Relaxed structures: Zr5Rh2Pt

In Zr5Rh2Pt, one Rh atom in 8 was replaced by Fe, Ag or Au. All runs used one cell of 32 atoms, in which the atoms and the lattice relaxed.

Zr5Rh2Pt (Fmmm), relaxed in PBEsol:
{"group": "Fmmm", "cell": {"a": 9.254, "b": 9.92, "c": 13.376}, "sites": [["Pt", "8f", 0.25, 0.25, 0.25], ["Rh", "8g", 0.1423, 0, 0], ["Rh", "8h", 0, 0.132, 0.5], ["Zr", "8e", 0.25, 0.25, 0], ["Zr", "16m", 0, 0.163, 0.1499], ["Zr", "16n", 0.1656, 0, 0.3482]]}

Zr5Rh2Pt (Fmmm), relaxed in HSE06:
{"group": "Fmmm", "cell": {"a": 9.461, "b": 9.666, "c": 13.747}, "sites": [["Pt", "8f", 0.25, 0.25, 0.25], ["Rh", "8g", 0.1403, 0, 0], ["Rh", "8h", 0, 0.137, 0.5], ["Zr", "8e", 0.25, 0.25, 0], ["Zr", "16m", 0, 0.1648, 0.1513], ["Zr", "16n", 0.1657, 0, 0.349]]}

Fe substituting for Rh in Zr5Rh2Pt (Fmmm), 1 in 8, relaxed in r2SCAN:
{"group": "Cmm2", "cell": {"a": 10.11, "b": 13.314, "c": 9.314}, "sites": [["Fe", "2b", 0, 0.5, 0.8913], ["Pt", "4c", 0.25, 0.25, 0.001], ["Pt", "4c", 0.25, 0.25, 0.4989], ["Rh", "2a", 0, 0, 0.1081], ["Rh", "2a", 0, 0, 0.3943], ["Rh", "2b", 0, 0.5, 0.6113], ["Rh", "4d", 0.1314, 0, 0.749], ["Rh", "4d", 0.1326, 0.5, 0.253], ["Zr", "4d", 0.2438, 0.5, 0.9969], ["Zr", "4d", 0.2495, 0.5, 0.5014], ["Zr", "4e", 0, 0.1488, 0.9164], ["Zr", "4e", 0, 0.1517, 0.5837], ["Zr", "4e", 0, 0.3492, 0.4153], ["Zr", "4e", 0, 0.3555, 0.0754], ["Zr", "8f", 0.1594, 0.3516, 0.7542], ["Zr", "8f", 0.1616, 0.1486, 0.2492]]}

Fe substituting for Rh in Zr5Rh2Pt (Fmmm), 1 in 8, relaxed in PBEsol:
{"group": "Cmm2", "cell": {"a": 10.023, "b": 13.157, "c": 9.244}, "sites": [["Fe", "2b", 0, 0.5, 0.8896], ["Pt", "4c", 0.25, 0.25, 0.0009], ["Pt", "4c", 0.25, 0.25, 0.4993], ["Rh", "2a", 0, 0, 0.1081], ["Rh", "2a", 0, 0, 0.3936], ["Rh", "2b", 0, 0.5, 0.6121], ["Rh", "4d", 0.1309, 0, 0.7496], ["Rh", "4d", 0.1319, 0.5, 0.2528], ["Zr", "4d", 0.2447, 0.5, 0.997], ["Zr", "4d", 0.2497, 0.5, 0.5015], ["Zr", "4e", 0, 0.1502, 0.9161], ["Zr", "4e", 0, 0.1522, 0.584], ["Zr", "4e", 0, 0.3487, 0.4154], ["Zr", "4e", 0, 0.3553, 0.0761], ["Zr", "8f", 0.1598, 0.3516, 0.7536], ["Zr", "8f", 0.162, 0.1486, 0.2493]]}

Fe substituting for Rh in Zr5Rh2Pt (Fmmm), 1 in 8, relaxed in HSE06:
{"group": "Cmm2", "cell": {"a": 10.104, "b": 13.331, "c": 9.252}, "sites": [["Fe", "2b", 0, 0.5, 0.8969], ["Pt", "4c", 0.25, 0.25, 0.001], ["Pt", "4c", 0.25, 0.25, 0.499], ["Rh", "2a", 0, 0, 0.1094], ["Rh", "2a", 0, 0, 0.3971], ["Rh", "2b", 0, 0.5, 0.6113], ["Rh", "4d", 0.1318, 0, 0.7475], ["Rh", "4d", 0.1326, 0.5, 0.2522], ["Zr", "4d", 0.2404, 0.5, 0.9965], ["Zr", "4d", 0.2491, 0.5, 0.5007], ["Zr", "4e", 0, 0.1457, 0.9172], ["Zr", "4e", 0, 0.1513, 0.5829], ["Zr", "4e", 0, 0.3504, 0.4156], ["Zr", "4e", 0, 0.3543, 0.0744], ["Zr", "8f", 0.1592, 0.3515, 0.754], ["Zr", "8f", 0.1614, 0.1484, 0.2489]]}

Ag substituting for Rh in Zr5Rh2Pt (Fmmm), 1 in 8, relaxed in r2SCAN:
{"group": "Cmm2", "cell": {"a": 9.271, "b": 13.864, "c": 9.919}, "sites": [["Ag", "2b", 0, 0.5, 0.8763], ["Pt", "4c", 0.25, 0.25, 0.0017], ["Pt", "4c", 0.25, 0.25, 0.499], ["Rh", "2a", 0, 0, 0.1239], ["Rh", "2a", 0, 0, 0.3888], ["Rh", "2b", 0, 0.5, 0.6117], ["Rh", "4d", 0.1434, 0.5, 0.2446], ["Rh", "4d", 0.144, 0, 0.7528], ["Zr", "4d", 0.2375, 0, 0], ["Zr", "4d", 0.2489, 0.5, 0.5006], ["Zr", "4e", 0, 0.15, 0.5866], ["Zr", "4e", 0, 0.1562, 0.9124], ["Zr", "4e", 0, 0.3481, 0.0916], ["Zr", "4e", 0, 0.3485, 0.4148], ["Zr", "8f", 0.1673, 0.1517, 0.2514], ["Zr", "8f", 0.1689, 0.3446, 0.7464]]}

Ag substituting for Rh in Zr5Rh2Pt (Fmmm), 1 in 8, relaxed in PBEsol:
{"group": "Cmm2", "cell": {"a": 9.185, "b": 13.601, "c": 9.907}, "sites": [["Ag", "2b", 0, 0.5, 0.8767], ["Pt", "4c", 0.25, 0.25, 0.0014], ["Pt", "4c", 0.25, 0.25, 0.4986], ["Rh", "2a", 0, 0, 0.1252], ["Rh", "2a", 0, 0, 0.3874], ["Rh", "2b", 0, 0.5, 0.6142], ["Rh", "4d", 0.1437, 0.5, 0.2445], ["Rh", "4d", 0.1441, 0, 0.754], ["Zr", "4d", 0.2387, 0, 0.0003], ["Zr", "4d", 0.2493, 0.5, 0.5006], ["Zr", "4e", 0, 0.1497, 0.5869], ["Zr", "4e", 0, 0.155, 0.9114], ["Zr", "4e", 0, 0.3483, 0.092], ["Zr", "4e", 0, 0.3497, 0.4142], ["Zr", "8f", 0.1662, 0.1522, 0.2516], ["Zr", "8f", 0.1676, 0.3442, 0.7456]]}

Ag substituting for Rh in Zr5Rh2Pt (Fmmm), 1 in 8, relaxed in HSE06:
{"group": "Cmm2", "cell": {"a": 9.194, "b": 13.923, "c": 9.916}, "sites": [["Ag", "2b", 0, 0.5, 0.8772], ["Pt", "4c", 0.25, 0.25, 0.0019], ["Pt", "4c", 0.25, 0.25, 0.4997], ["Rh", "2a", 0, 0, 0.1271], ["Rh", "2a", 0, 0, 0.3916], ["Rh", "2b", 0, 0.5, 0.6134], ["Rh", "4d", 0.1442, 0.5, 0.2438], ["Rh", "4d", 0.1446, 0, 0.7511], ["Zr", "4d", 0.2344, 0, 0.9985], ["Zr", "4d", 0.2472, 0.5, 0.4994], ["Zr", "4e", 0, 0.1497, 0.5863], ["Zr", "4e", 0, 0.1577, 0.9134], ["Zr", "4e", 0, 0.3479, 0.4155], ["Zr", "4e", 0, 0.349, 0.0919], ["Zr", "8f", 0.1689, 0.1507, 0.2511], ["Zr", "8f", 0.1715, 0.3456, 0.7459]]}

Au substituting for Rh in Zr5Rh2Pt (Fmmm), 1 in 8, relaxed in r2SCAN:
{"group": "Cmm2", "cell": {"a": 9.269, "b": 13.797, "c": 9.961}, "sites": [["Au", "2b", 0, 0.5, 0.8777], ["Pt", "4c", 0.25, 0.25, 0.0013], ["Pt", "4c", 0.25, 0.25, 0.4996], ["Rh", "2a", 0, 0, 0.1254], ["Rh", "2a", 0, 0, 0.3888], ["Rh", "2b", 0, 0.5, 0.6117], ["Rh", "4d", 0.1435, 0, 0.753], ["Rh", "4d", 0.1439, 0.5, 0.2457], ["Zr", "4d", 0.238, 0, 0.0007], ["Zr", "4d", 0.2491, 0.5, 0.4999], ["Zr", "4e", 0, 0.1499, 0.5863], ["Zr", "4e", 0, 0.1555, 0.9121], ["Zr", "4e", 0, 0.3489, 0.4139], ["Zr", "4e", 0, 0.349, 0.0903], ["Zr", "8f", 0.1668, 0.152, 0.251], ["Zr", "8f", 0.1689, 0.3458, 0.7467]]}

Au substituting for Rh in Zr5Rh2Pt (Fmmm), 1 in 8, relaxed in PBEsol:
{"group": "Cmm2", "cell": {"a": 9.203, "b": 13.587, "c": 9.901}, "sites": [["Au", "2b", 0, 0.5, 0.8765], ["Pt", "4c", 0.25, 0.25, 0.0011], ["Pt", "4c", 0.25, 0.25, 0.499], ["Rh", "2a", 0, 0, 0.1249], ["Rh", "2a", 0, 0, 0.387], ["Rh", "2b", 0, 0.5, 0.6115], ["Rh", "4d", 0.1434, 0, 0.7542], ["Rh", "4d", 0.1434, 0.5, 0.2461], ["Zr", "4d", 0.2399, 0, 0.0014], ["Zr", "4d", 0.2498, 0.5, 0.5005], ["Zr", "4e", 0, 0.1497, 0.5867], ["Zr", "4e", 0, 0.1545, 0.9114], ["Zr", "4e", 0, 0.3486, 0.0906], ["Zr", "4e", 0, 0.3494, 0.4134], ["Zr", "8f", 0.1661, 0.1525, 0.2513], ["Zr", "8f", 0.1678, 0.345, 0.7464]]}

Au substituting for Rh in Zr5Rh2Pt (Fmmm), 1 in 8, relaxed in HSE06:
{"group": "Cmm2", "cell": {"a": 9.201, "b": 13.88, "c": 9.929}, "sites": [["Au", "2b", 0, 0.5, 0.8766], ["Pt", "4c", 0.25, 0.25, 0.0011], ["Pt", "4c", 0.25, 0.25, 0.4998], ["Rh", "2a", 0, 0, 0.1264], ["Rh", "2a", 0, 0, 0.3901], ["Rh", "2b", 0, 0.5, 0.6109], ["Rh", "4d", 0.1441, 0.5, 0.2461], ["Rh", "4d", 0.1443, 0, 0.7525], ["Zr", "4d", 0.237, 0, 0.0006], ["Zr", "4d", 0.2484, 0.5, 0.4996], ["Zr", "4e", 0, 0.1497, 0.586], ["Zr", "4e", 0, 0.156, 0.9132], ["Zr", "4e", 0, 0.3481, 0.4143], ["Zr", "4e", 0, 0.349, 0.0897], ["Zr", "8f", 0.1687, 0.151, 0.251], ["Zr", "8f", 0.171, 0.3466, 0.7465]]}
